Relaxed structures from a DFT study of F on O's site in HfSiO4 (I41/amd)

They can include metastable forms and reference structures, such as a clean host or a free molecule. Learned potentials proposed many of the starting structures, and made any amorphous part.

A periodic cell (FHf16O63Si16, charge -1), relaxed in DD-RSH-CAM:
96
Lattice="6.5812 -6.5812 5.9708 6.5812 6.5812 5.9708 -6.5812 -6.5812 5.9708" pbc="T T T"
O -1.2 -1.642 2.641
O 1.2 -1.642 2.642
Si 0 -1.656 3.726
Hf 3.252 1.652 3.738
O 3.281 -2.854 4.146
O 3.27 -0.437 4.144
O 0 -2.884 4.78
O 0 -0.469 4.825
Hf -0.001 -5.05 5.187
Si 3.281 -1.645 5.213
O -4.497 -4.95 5.645
O -2.09 -4.949 5.645
O 2.09 -4.949 5.644
O 4.497 -4.949 5.645
O 4.496 1.657 5.637
O 2.088 1.631 5.678
O 2.085 -1.649 6.294
O 4.498 -1.636 6.263
Si -3.3 -4.934 6.723
Si 3.3 -4.934 6.722
Hf -0.001 -1.694 6.704
Hf 6.582 -1.6 6.689
Si 3.303 1.653 6.727
Hf 6.582 4.885 6.695
F 6.581 -6.248 7.005
O 6.581 -3.761 7.026
O 0 -6.148 7.114
O 0 -3.75 7.119
O 6.58 0.469 7.072
O 6.581 2.844 7.141
O -3.304 -6.134 7.8
O 3.304 -6.133 7.801
O -3.317 -3.721 7.788
O 3.316 -3.721 7.788
O 3.28 0.452 7.798
O 3.306 2.857 7.799
Hf -3.297 -8.219 8.205
Hf 3.296 -8.219 8.208
Si 0 -4.946 8.196
Hf 3.315 -1.622 8.2
Si 6.581 1.622 8.2
O -1.218 -8.22 8.631
O 1.217 -8.22 8.631
Si 6.582 -3.993 8.638
O -1.209 -1.676 8.62
O 1.209 -1.676 8.619
O 5.328 -1.441 8.58
O 7.834 -1.44 8.58
O -1.209 -4.942 9.27
O 1.209 -4.942 9.27
O 5.375 1.614 9.272
O 7.787 1.614 9.272
O 5.375 -4.863 9.354
O 7.787 -4.865 9.355
Si 6.581 -1.899 9.604
Si 0 -8.236 9.684
Hf 3.329 -4.93 9.711
Si 0 -1.661 9.683
Hf 3.291 1.639 9.711
Hf 9.872 1.639 9.708
O 3.3 -9.436 10.117
O 3.312 -7.018 10.114
O 3.324 -2.84 10.12
O 9.838 -2.84 10.119
O 3.256 -0.43 10.13
O 9.907 -0.43 10.129
O 0 -9.441 10.747
O 6.582 -0.553 10.737
O -0.001 -7.026 10.761
O 0 -2.867 10.766
O -0.001 -0.461 10.754
O 6.581 -2.865 10.998
Hf 0 -11.525 11.212
Si 3.301 -8.226 11.183
Hf 0.001 -4.942 11.169
Si 3.288 -1.637 11.195
Si 9.874 -1.637 11.195
Hf 6.58 -4.976 11.285
O 2.085 -4.924 11.609
O 4.493 -4.95 11.649
O 2.082 -8.217 12.233
O 4.496 -8.23 12.264
O 2.072 -1.661 12.258
O 11.09 -1.662 12.259
O 4.467 -1.622 12.294
O 8.695 -1.622 12.294
Si 3.278 -4.928 12.698
Hf 6.58 -1.655 12.672
O 6.581 -6.178 13.142
O 6.582 -3.76 13.184
O 3.301 -6.129 13.769
O 3.275 -3.724 13.769
Hf 3.266 -8.204 14.168
Si 6.581 -4.973 14.222
O 5.37 -4.964 15.283
O 7.793 -4.964 15.283

A periodic cell (FHf16O63Si16, net moment 1 μB), relaxed in DD-RSH-CAM:
96
Lattice="6.5812 -6.5812 5.9708 6.5812 6.5812 5.9708 -6.5812 -6.5812 5.9708" pbc="T T T"
O -1.206 -1.692 2.649
O 1.207 -1.699 2.651
Si 0 -1.659 3.724
Hf 3.307 1.655 3.738
O 3.301 -2.845 4.148
O 3.283 -0.434 4.148
O -0.002 -2.848 4.817
O 0.002 -0.432 4.772
Hf -0.001 -4.93 5.227
Si 3.291 -1.64 5.225
O -4.485 -4.928 5.617
O 2.074 -4.933 5.65
O 4.482 -4.928 5.616
O 4.502 1.653 5.637
O -2.076 -4.934 5.65
O 2.092 1.645 5.653
O 2.083 -1.643 6.3
O 4.494 -1.633 6.301
Si -3.298 -4.928 6.707
Si 3.297 -4.928 6.707
Hf 0 -1.644 6.715
Hf 6.581 -1.636 6.718
Si 3.301 1.646 6.72
Hf 6.581 4.828 6.695
O 0 -6.131 7.13
O 6.581 -3.76 7.138
O 0 -3.717 7.139
O 6.581 0.426 7.142
O 6.58 2.82 7.123
F 6.597 -6.262 7.572
O -3.323 -6.133 7.791
O 3.32 -6.133 7.79
O -3.291 -3.725 7.79
O 3.291 -3.725 7.79
O 3.324 0.435 7.785
O 3.305 2.855 7.789
Hf -3.293 -8.228 8.21
Hf 3.293 -8.227 8.21
Si 0 -4.926 8.204
Hf 3.289 -1.639 8.212
Si 6.581 1.624 8.219
Si 6.583 -4.82 8.302
O -1.205 -8.199 8.62
O 1.205 -8.201 8.621
O 5.376 -1.657 8.631
O 7.787 -1.657 8.632
O -1.202 -1.619 8.64
O 1.202 -1.619 8.64
O -1.207 -4.929 9.274
O 1.207 -4.928 9.274
O 5.364 -4.87 9.322
O 7.799 -4.861 9.327
O 5.376 1.645 9.287
O 7.786 1.646 9.287
Si 0 -8.164 9.693
Hf 3.275 -4.927 9.708
Si 0 -1.622 9.726
Si 6.581 -1.641 9.706
Hf 3.29 1.644 9.7
Hf 9.872 1.645 9.7
O 3.282 -9.426 10.119
O 3.297 -7.015 10.118
O 3.28 -2.848 10.123
O 9.884 -2.848 10.123
O 3.298 -0.44 10.12
O 9.864 -0.44 10.119
O -0.002 -9.315 10.812
O 0.001 -6.955 10.755
O 0 -2.871 10.766
O 6.58 -2.84 10.787
O 6.581 -0.433 10.776
O 0 -0.48 10.87
Hf -0.001 -11.412 11.043
Si 3.29 -8.222 11.195
Hf 0 -4.94 11.185
Hf 6.582 -4.93 11.222
Si 3.288 -1.642 11.196
Si 9.874 -1.642 11.196
O 2.079 -4.928 11.608
O 4.49 -4.936 11.622
O 2.086 -8.216 12.271
O 4.498 -8.223 12.27
O 2.081 -1.65 12.273
O 4.492 -1.639 12.272
O 8.67 -1.64 12.271
O 11.081 -1.649 12.274
Si 3.281 -4.935 12.69
Hf 6.581 -1.634 12.682
O 6.58 -6.143 13.061
O 6.581 -3.724 13.094
O 3.258 -6.146 13.755
O 3.278 -3.726 13.76
Si 6.581 -4.947 14.144
Hf 3.292 -8.22 14.182
O 5.339 -4.983 15.164
O 7.824 -4.985 15.163
